Relaxed structures: Zr3CN2

The C and N atoms of Zr3CN2 were arranged in different patterns on the sites that they share. All patterns used one cell of 12 atoms with 6 of these sites, and the atoms and the lattice relaxed.

Zr3CN2 (C2/m), C2/m order with 44% unlike pairs, relaxed in vdW-DF-cx (SIESTA):
{"group": "C2/m", "cell": {"a": 16.93, "b": 3.261, "c": 5.652, "beta": 109.43}, "sites": [["C", "4i", 0.1659, 0, 0.5001], ["N", "2a", 0, 0, 0], ["N", "2d", 0, 0.5, 0.5], ["N", "4i", 0.1647, 0.5, 0.9974], ["Zr", "4i", 0.0836, 0, 0.7474], ["Zr", "4i", 0.0842, 0.5, 0.2527], ["Zr", "4i", 0.2499, 0.5, 0.7481]]}

Zr3CN2 (C2/m), C2/m order with 50% unlike pairs, relaxed in PBE (VASP):
{"group": "C2/m", "cell": {"a": 17.022, "b": 3.279, "c": 5.678, "beta": 109.45}, "sites": [["C", "4i", 0.085, 0, 0.2528], ["N", "4i", 0.0843, 0.5, 0.75], ["N", "4i", 0.2489, 0.5, 0.2463], ["Zr", "2b", 0, 0.5, 0], ["Zr", "2c", 0, 0, 0.5], ["Zr", "4i", 0.1657, 0, 0.0003], ["Zr", "4i", 0.1661, 0.5, 0.4985]]}

Zr3CN2 (C2/m), C2/m order with 50% unlike pairs, relaxed in vdW-DF-cx (SIESTA):
{"group": "C2/m", "cell": {"a": 16.931, "b": 3.262, "c": 5.648, "beta": 109.45}, "sites": [["C", "4i", 0.0849, 0, 0.2526], ["N", "4i", 0.0842, 0.5, 0.75], ["N", "4i", 0.249, 0.5, 0.2465], ["Zr", "2b", 0, 0.5, 0], ["Zr", "2c", 0, 0, 0.5], ["Zr", "4i", 0.1657, 0, 0.0001], ["Zr", "4i", 0.1662, 0.5, 0.4988]]}

Zr3CN2 (C2/m), relaxed in PBE (VASP):
{"group": "C2/m", "cell": {"a": 5.685, "b": 3.281, "c": 8.022, "beta": 90.04}, "sites": [["C", "2c", 0, 0, 0.5], ["N", "4i", 0.1666, 0.5, 0.839], ["Zr", "2a", 0, 0, 0], ["Zr", "4i", 0.1666, 0.5, 0.3352]]}

Zr3CN2 (C2/m), relaxed in vdW-DF-cx (SIESTA):
{"group": "C2/m", "cell": {"a": 5.655, "b": 3.264, "c": 7.978, "beta": 90.04}, "sites": [["C", "2c", 0, 0, 0.5], ["N", "4i", 0.1667, 0.5, 0.8386], ["Zr", "2a", 0, 0, 0], ["Zr", "4i", 0.1666, 0.5, 0.3349]]}
